Relaxed structures: KNaTe

In KNaTe, a fraction x of the Na atoms was replaced by Ag. Every composition used one cell of 9 atoms with 3 of these sites, and the atoms and the lattice relaxed.

KNaTe (P-62m), relaxed in r2SCAN (our DFT code):
{"group": "P-62m", "cell": {"a": 8.347, "c": 5.077}, "sites": [["K", "3f", 0, 0.4266, 0], ["Na", "3g", 0, 0.746, 0.5], ["Te", "1a", 0, 0, 0], ["Te", "2d", "1/3", "2/3", 0.5]]}

KNaTe (P-62m), relaxed in PBEsol (our DFT code):
{"group": "P-62m", "cell": {"a": 8.282, "c": 5.025}, "sites": [["K", "3f", 0, 0.4259, 0], ["Na", "3g", 0, 0.7466, 0.5], ["Te", "1a", 0, 0, 0], ["Te", "2d", "1/3", "2/3", 0.5]]}

KNaTe (P-62m), relaxed in BEEF-vdW (VASP):
{"group": "P-62m", "cell": {"a": 8.451, "c": 5.154}, "sites": [["K", "3f", 0, 0.4267, 0], ["Na", "3g", 0, 0.7469, 0.5], ["Te", "1a", 0, 0, 0], ["Te", "2d", "1/3", "2/3", 0.5]]}

KNaTe (P-62m), relaxed in r2SCAN+D4 (our DFT code):
{"group": "P-62m", "cell": {"a": 8.315, "c": 5.061}, "sites": [["K", "3f", 0, 0.4271, 0], ["Na", "3g", 0, 0.7463, 0.5], ["Te", "1a", 0, 0, 0], ["Te", "2d", "1/3", "2/3", 0.5]]}

KNaTe (P-62m), relaxed in HSE06 (our DFT code):
{"group": "P-62m", "cell": {"a": 8.362, "c": 5.081}, "sites": [["K", "3f", 0, 0.4255, 0], ["Na", "3g", 0, 0.7454, 0.5], ["Te", "1a", 0, 0, 0], ["Te", "2d", "1/3", "2/3", 0.5]]}

KNaTe (P-62m), relaxed in PBE0-1/3+SOC (our DFT code):
{"group": "P-62m", "cell": {"a": 8.346, "c": 5.073}, "sites": [["K", "3f", 0, 0.4259, 0], ["Na", "3g", 0, 0.7455, 0.5], ["Te", "1a", 0, 0, 0], ["Te", "2d", "1/3", "2/3", 0.5]]}

K3Na2AgTe3 (Amm2), relaxed in PBEsol (our DFT code):
{"group": "Amm2", "cell": {"a": 5.043, "b": 14.282, "c": 7.71}, "sites": [["Ag", "2b", 0.5, 0, 0.7444], ["K", "2a", 0, 0, 0.4466], ["K", "4d", 0, 0.2162, 0.7927], ["Na", "4e", 0.5, 0.1238, 0.1092], ["Te", "2a", 0, 0, 0.9744], ["Te", "4e", 0.5, 0.1593, 0.5153]]}

K3Na2AgTe3 (Amm2), relaxed in BEEF-vdW (VASP):
{"group": "Amm2", "cell": {"a": 5.203, "b": 14.497, "c": 8.077}, "sites": [["Ag", "2b", 0.5, 0, 0.7339], ["K", "2a", 0, 0, 0.443], ["K", "4d", 0, 0.2133, 0.7904], ["Na", "4e", 0.5, 0.1233, 0.1144], ["Te", "2a", 0, 0, 0.9935], ["Te", "4e", 0.5, 0.1627, 0.51]]}

K3Na2AgTe3 (Amm2), relaxed in r2SCAN+D4 (our DFT code):
{"group": "Amm2", "cell": {"a": 5.081, "b": 14.312, "c": 7.824}, "sites": [["Ag", "2b", 0.5, 0, 0.7398], ["K", "2a", 0, 0, 0.447], ["K", "4d", 0, 0.2156, 0.7912], ["Na", "4e", 0.5, 0.1236, 0.1116], ["Te", "2a", 0, 0, 0.9834], ["Te", "4e", 0.5, 0.1611, 0.5121]]}

K3Na2AgTe3 (Amm2), relaxed in HSE06 (our DFT code):
{"group": "Amm2", "cell": {"a": 5.105, "b": 14.394, "c": 7.914}, "sites": [["Ag", "2b", 0.5, 0, 0.7374], ["K", "2a", 0, 0, 0.4423], ["K", "4d", 0, 0.2145, 0.7917], ["Na", "4e", 0.5, 0.1242, 0.1141], ["Te", "2a", 0, 0, 0.9835], ["Te", "4e", 0.5, 0.161, 0.5126]]}

K3Na2AgTe3 (Amm2), relaxed in PBE0-1/3+SOC (our DFT code):
{"group": "Amm2", "cell": {"a": 5.092, "b": 14.367, "c": 7.9}, "sites": [["Ag", "2b", 0.5, 0, 0.7379], ["K", "2a", 0, 0, 0.4425], ["K", "4d", 0, 0.2147, 0.7915], ["Na", "4e", 0.5, 0.1243, 0.1143], ["Te", "2a", 0, 0, 0.9831], ["Te", "4e", 0.5, 0.161, 0.5124]]}

K3NaAg2Te3 (Amm2), unstable to distortion according to a learned potential, relaxed in PBEsol (our DFT code):
{"group": "Amm2", "cell": {"a": 5.087, "b": 12.72, "c": 7.989}, "sites": [["Ag", "4e", 0.5, 0.1161, 0.8654], ["K", "2a", 0, 0, 0.5686], ["K", "4d", 0, 0.2218, 0.2338], ["Na", "2b", 0.5, 0, 0.2272], ["Te", "2a", 0, 0, 0.9782], ["Te", "4e", 0.5, 0.1759, 0.5138]]}

K3NaAg2Te3 (Amm2), unstable to distortion according to a learned potential, relaxed in r2SCAN+D4 (our DFT code):
{"group": "Amm2", "cell": {"a": 5.118, "b": 12.958, "c": 8.034}, "sites": [["Ag", "4e", 0.5, 0.1169, 0.865], ["K", "2a", 0, 0, 0.5698], ["K", "4d", 0, 0.2227, 0.2323], ["Na", "2b", 0.5, 0, 0.2295], ["Te", "2a", 0, 0, 0.9845], ["Te", "4e", 0.5, 0.1741, 0.5108]]}

K3NaAg2Te3 (Amm2), unstable to distortion according to a learned potential, relaxed in HSE06 (our DFT code):
{"group": "Amm2", "cell": {"a": 5.121, "b": 13.212, "c": 8.097}, "sites": [["Ag", "4e", 0.5, 0.1219, 0.1336], ["K", "2a", 0, 0, 0.4279], ["K", "4d", 0, 0.2194, 0.7719], ["Na", "2b", 0.5, 0, 0.7676], ["Te", "2a", 0, 0, 0.0163], ["Te", "4e", 0.5, 0.1733, 0.4885]]}

KAgTe (P-62m), unstable to distortion according to a learned potential, relaxed in PBEsol (our DFT code):
{"group": "P-62m", "cell": {"a": 7.376, "c": 5.138}, "sites": [["Ag", "3g", 0, 0.7688, 0.5], ["K", "3f", 0, 0.4509, 0], ["Te", "1a", 0, 0, 0], ["Te", "2d", "1/3", "2/3", 0.5]]}

KAgTe (P-62m), unstable to distortion according to a learned potential, relaxed in BEEF-vdW (VASP):
{"group": "P-62m", "cell": {"a": 7.76, "c": 5.259}, "sites": [["Ag", "3g", 0, 0.7638, 0.5], ["K", "3f", 0, 0.444, 0], ["Te", "1a", 0, 0, 0], ["Te", "2d", "1/3", "2/3", 0.5]]}

KAgTe (P-62m), unstable to distortion according to a learned potential, relaxed in HSE06 (our DFT code):
{"group": "P-62m", "cell": {"a": 7.624, "c": 5.146}, "sites": [["Ag", "3g", 0, 0.7604, 0.5], ["K", "3f", 0, 0.4437, 0], ["Te", "1a", 0, 0, 0], ["Te", "2d", "1/3", "2/3", 0.5]]}
